Relaxed structures: NiO

Films of NiO with (001) faces were cut to different thicknesses. Each has the bulk's composition, and bare surfaces. The in-plane lattice was held at the bulk's, and all atoms relaxed.

The (001) surface of NiO (Fm-3m), 4.1 Å film, spin-polarized, not the ground state, relaxed in PBEsol (VASP):
4
Lattice="2.9079 0 0 0 2.9079 0 0 0 15.0504" pbc="T T F"
O 0 0 6.495
Ni 1.454 1.454 6.506
Ni 0 0 8.545
O 1.454 1.454 8.555
